Relaxed structures: Rh4NiZn

The outermost plane of Ni on both faces of a (100) film of Rh4NiZn was replaced by Fe, Co or Pt. The film has 36 atoms in its cell. They relaxed, at the in-plane lattice that an earlier step gave it.

A (100) film of Rh4NiZn, about 13 Å thick (on the ordered crystal's own axes), relaxed in PBEsol:
36
Lattice="4.5652 0 0 0 7.866 0 0 0 23.8321" pbc="T T F"
Zn 2.976 0 6.333
Rh 2.979 2.649 6.547
Rh 2.979 5.217 6.547
Rh 0.712 1.309 6.563
Ni 0.698 3.933 6.602
Rh 0.712 6.557 6.563
Ni 1.442 0 8.689
Rh 3.706 1.269 8.65
Rh 1.428 2.63 8.685
Zn 3.704 3.933 8.685
Rh 1.428 5.236 8.685
Rh 3.706 6.597 8.65
Zn 4.439 0 10.848
Rh 2.156 1.317 10.827
Rh 4.435 2.623 10.821
Ni 2.148 3.933 10.837
Rh 4.435 5.243 10.821
Rh 2.156 6.549 10.827
Ni 2.866 0 12.995
Rh 0.58 1.31 13.011
Rh 2.858 2.616 13.005
Zn 0.576 3.933 12.984
Rh 2.858 5.25 13.005
Rh 0.58 6.556 13.011
Zn 1.311 0 15.147
Rh 3.586 1.303 15.147
Ni 3.572 3.933 15.143
Rh 3.586 6.563 15.147
Rh 1.308 2.664 15.182
Rh 1.308 5.202 15.182
Ni 4.317 0 17.23
Rh 2.036 1.284 17.285
Rh 4.302 2.624 17.269
Rh 4.302 5.242 17.269
Rh 2.036 6.582 17.285
Zn 2.038 3.933 17.499

A (100) film of Rh4NiZn, about 13 Å thick (on the ordered crystal's own axes), relaxed in r2SCAN:
36
Lattice="4.5652 0 0 0 7.866 0 0 0 23.8321" pbc="T T F"
Zn 2.992 0 6.278
Rh 0.727 1.308 6.521
Rh 2.994 2.647 6.502
Rh 2.994 5.219 6.502
Rh 0.727 6.558 6.521
Ni 0.712 3.933 6.566
Rh 3.716 1.264 8.62
Rh 3.716 6.602 8.62
Ni 1.454 0 8.666
Rh 1.44 2.633 8.66
Zn 3.714 3.933 8.655
Rh 1.44 5.233 8.66
Zn 4.441 0 10.844
Rh 2.159 1.315 10.818
Rh 4.437 2.624 10.807
Ni 2.153 3.933 10.828
Rh 4.437 5.242 10.807
Rh 2.159 6.551 10.818
Ni 2.861 0 13.004
Rh 0.577 1.309 13.025
Rh 2.855 2.618 13.014
Zn 0.573 3.933 12.988
Rh 2.855 5.248 13.014
Rh 0.577 6.557 13.025
Zn 1.3 0 15.178
Rh 3.575 1.3 15.172
Rh 1.298 2.669 15.212
Ni 3.56 3.933 15.166
Rh 1.298 5.197 15.212
Rh 3.575 6.566 15.172
Ni 4.303 0 17.266
Rh 2.021 1.286 17.331
Rh 4.287 2.625 17.311
Rh 4.287 5.241 17.311
Rh 2.021 6.58 17.331
Zn 2.022 3.933 17.554

A (100) film of Rh4NiZn, about 13 Å thick (on the ordered crystal's own axes), with Fe for the outermost Ni, spin-polarized, relaxed in PBEsol:
36
Lattice="4.5652 0 0 0 7.866 0 0 0 24.1662" pbc="T T F"
Zn 2.972 0 6.488
Rh 0.706 1.303 6.715
Rh 2.993 2.651 6.713
Fe 0.73 3.933 6.704
Rh 2.993 5.215 6.713
Rh 0.706 6.563 6.715
Rh 3.698 1.264 8.812
Rh 1.406 2.63 8.835
Rh 1.406 5.236 8.835
Rh 3.698 6.602 8.812
Ni 1.437 0 8.851
Zn 3.674 3.933 8.874
Zn 4.442 0 11.015
Rh 2.159 1.312 10.999
Rh 4.431 2.619 10.987
Ni 2.136 3.933 11
Rh 4.431 5.247 10.987
Rh 2.159 6.554 10.999
Ni 2.878 0 13.166
Rh 0.583 1.314 13.18
Rh 2.856 2.621 13.168
Zn 0.573 3.933 13.151
Rh 2.856 5.245 13.168
Rh 0.583 6.552 13.18
Zn 1.34 0 15.292
Rh 3.609 1.303 15.331
Ni 3.578 3.933 15.315
Rh 3.609 6.563 15.331
Rh 1.317 2.669 15.354
Rh 1.317 5.197 15.354
Fe 4.285 0 17.463
Rh 2.021 1.282 17.453
Rh 4.308 2.63 17.451
Rh 4.308 5.236 17.451
Rh 2.021 6.584 17.453
Zn 2.043 3.933 17.678

A (100) film of Rh4NiZn, about 13 Å thick (on the ordered crystal's own axes), with Fe for the outermost Ni, spin-polarized, relaxed in r2SCAN (doubtful):
36
Lattice="4.5652 0 0 0 7.866 0 0 0 24.1662" pbc="T T F"
Zn 2.991 0 6.413
Rh 0.721 1.297 6.636
Rh 3.01 2.637 6.643
Fe 0.717 3.933 6.597
Rh 3.01 5.229 6.643
Rh 0.721 6.569 6.636
Ni 1.42 0 8.787
Rh 3.682 1.267 8.773
Rh 1.396 2.632 8.799
Zn 3.662 3.933 8.832
Rh 1.396 5.234 8.799
Rh 3.682 6.599 8.773
Zn 4.442 0 10.993
Rh 2.157 1.301 10.996
Rh 4.428 2.631 10.973
Ni 2.135 3.933 10.989
Rh 4.428 5.235 10.973
Rh 2.157 6.565 10.996
Ni 2.879 0 13.177
Rh 0.587 1.302 13.194
Rh 2.858 2.632 13.17
Zn 0.572 3.933 13.173
Rh 2.858 5.234 13.17
Rh 0.587 6.564 13.194
Zn 1.353 0 15.334
Rh 3.618 1.301 15.368
Rh 1.333 2.666 15.394
Ni 3.594 3.933 15.379
Rh 1.333 5.2 15.394
Rh 3.618 6.565 15.368
Rh 2.005 1.296 17.523
Rh 4.293 2.636 17.53
Rh 4.293 5.23 17.53
Rh 2.005 6.57 17.523
Fe 4.297 0 17.569
Zn 2.023 3.933 17.753

A (100) film of Rh4NiZn, about 13 Å thick (on the ordered crystal's own axes), with Co for the outermost Ni, spin-polarized, relaxed in PBEsol:
36
Lattice="4.5652 0 0 0 7.866 0 0 0 24.1662" pbc="T T F"
Zn 2.97 0 6.5
Rh 0.707 1.309 6.723
Rh 2.981 2.659 6.712
Rh 2.981 5.207 6.712
Rh 0.707 6.557 6.723
Co 0.714 3.933 6.773
Rh 3.697 1.266 8.814
Rh 1.412 2.627 8.838
Rh 1.412 5.239 8.838
Rh 3.697 6.6 8.814
Ni 1.431 0 8.854
Zn 3.684 3.933 8.865
Zn 4.441 0 11.015
Rh 2.158 1.315 10.998
Rh 4.434 2.621 10.986
Ni 2.14 3.933 11
Rh 4.434 5.245 10.986
Rh 2.158 6.551 10.998
Ni 2.875 0 13.167
Rh 0.581 1.312 13.18
Rh 2.856 2.618 13.169
Zn 0.574 3.933 13.151
Rh 2.856 5.248 13.169
Rh 0.581 6.554 13.18
Zn 1.33 0 15.301
Rh 3.602 1.306 15.328
Ni 3.583 3.933 15.312
Rh 3.602 6.56 15.328
Rh 1.318 2.667 15.352
Rh 1.318 5.199 15.352
Co 4.301 0 17.394
Rh 4.308 2.624 17.443
Rh 4.308 5.242 17.443
Rh 2.034 1.274 17.454
Rh 2.034 6.592 17.454
Zn 2.044 3.933 17.667

A (100) film of Rh4NiZn, about 13 Å thick (on the ordered crystal's own axes), with Co for the outermost Ni, spin-polarized, relaxed in r2SCAN (doubtful):
36
Lattice="4.5652 0 0 0 7.866 0 0 0 24.1662" pbc="T T F"
Zn 2.989 0 6.428
Rh 0.719 1.304 6.647
Rh 2.994 2.645 6.644
Co 0.711 3.933 6.617
Rh 2.994 5.221 6.644
Rh 0.719 6.562 6.647
Ni 1.421 0 8.78
Rh 3.686 1.269 8.774
Rh 1.411 2.633 8.811
Zn 3.681 3.933 8.817
Rh 1.411 5.233 8.811
Rh 3.686 6.597 8.774
Zn 4.439 0 10.992
Rh 2.154 1.307 10.987
Rh 4.428 2.635 10.973
Ni 2.141 3.933 10.998
Rh 4.428 5.231 10.973
Rh 2.154 6.559 10.987
Ni 2.874 0 13.169
Rh 0.586 1.298 13.193
Rh 2.861 2.626 13.18
Zn 0.576 3.933 13.174
Rh 2.861 5.24 13.18
Rh 0.586 6.568 13.193
Zn 1.333 0 15.349
Rh 3.603 1.3 15.355
Rh 1.328 2.664 15.392
Ni 3.593 3.933 15.386
Rh 1.328 5.202 15.392
Rh 3.603 6.566 15.355
Co 4.304 0 17.549
Rh 2.02 1.288 17.522
Rh 4.295 2.629 17.519
Rh 4.295 5.237 17.519
Rh 2.02 6.578 17.522
Zn 2.026 3.933 17.738

A (100) film of Rh4NiZn, about 13 Å thick (on the ordered crystal's own axes), with Pt for the outermost Ni, relaxed in PBEsol:
36
Lattice="4.5652 0 0 0 7.866 0 0 0 24.1662" pbc="T T F"
Zn 2.97 0 6.472
Pt 0.68 3.933 6.624
Rh 0.701 1.264 6.722
Rh 2.969 2.599 6.693
Rh 2.969 5.267 6.693
Rh 0.701 6.602 6.722
Rh 3.705 1.264 8.82
Zn 3.697 3.933 8.842
Rh 3.705 6.602 8.82
Ni 1.44 0 8.86
Rh 1.437 2.613 8.855
Rh 1.437 5.253 8.855
Zn 4.438 0 11.022
Rh 2.155 1.319 10.994
Rh 4.434 2.624 10.983
Ni 2.147 3.933 11.006
Rh 4.434 5.242 10.983
Rh 2.155 6.547 10.994
Zn 0.577 3.933 13.144
Ni 2.868 0 13.16
Rh 0.58 1.309 13.183
Rh 2.859 2.614 13.172
Rh 2.859 5.252 13.172
Rh 0.58 6.557 13.183
Zn 1.317 0 15.325
Rh 3.577 1.32 15.311
Rh 1.309 2.669 15.346
Ni 3.574 3.933 15.306
Rh 1.309 5.197 15.346
Rh 3.577 6.546 15.311
Rh 4.313 2.669 17.444
Rh 4.313 5.197 17.444
Pt 4.334 0 17.542
Rh 2.045 1.334 17.473
Rh 2.045 6.532 17.473
Zn 2.044 3.933 17.694

A (100) film of Rh4NiZn, about 13 Å thick (on the ordered crystal's own axes), with Pt for the outermost Ni, relaxed in r2SCAN:
36
Lattice="4.5652 0 0 0 7.866 0 0 0 24.1662" pbc="T T F"
Zn 2.989 0 6.408
Rh 2.986 2.59 6.646
Pt 0.697 3.933 6.575
Rh 2.986 5.276 6.646
Rh 0.719 1.26 6.684
Rh 0.719 6.606 6.684
Ni 1.453 0 8.838
Rh 3.716 1.258 8.791
Rh 1.45 2.618 8.833
Zn 3.712 3.933 8.805
Rh 1.45 5.248 8.833
Rh 3.716 6.608 8.791
Zn 4.44 0 11.021
Rh 2.158 1.318 10.984
Rh 4.436 2.625 10.968
Ni 2.154 3.933 10.999
Rh 4.436 5.241 10.968
Rh 2.158 6.548 10.984
Zn 0.574 3.933 13.145
Ni 2.86 0 13.167
Rh 0.578 1.308 13.198
Rh 2.856 2.615 13.182
Rh 2.856 5.251 13.182
Rh 0.578 6.558 13.198
Rh 3.564 1.315 15.333
Ni 3.561 3.933 15.328
Rh 3.564 6.551 15.333
Zn 1.302 0 15.362
Rh 1.299 2.675 15.375
Rh 1.299 5.191 15.375
Rh 2.029 1.343 17.52
Rh 4.296 2.673 17.482
Rh 4.296 5.193 17.482
Rh 2.029 6.523 17.52
Pt 4.318 0 17.591
Zn 2.026 3.933 17.758
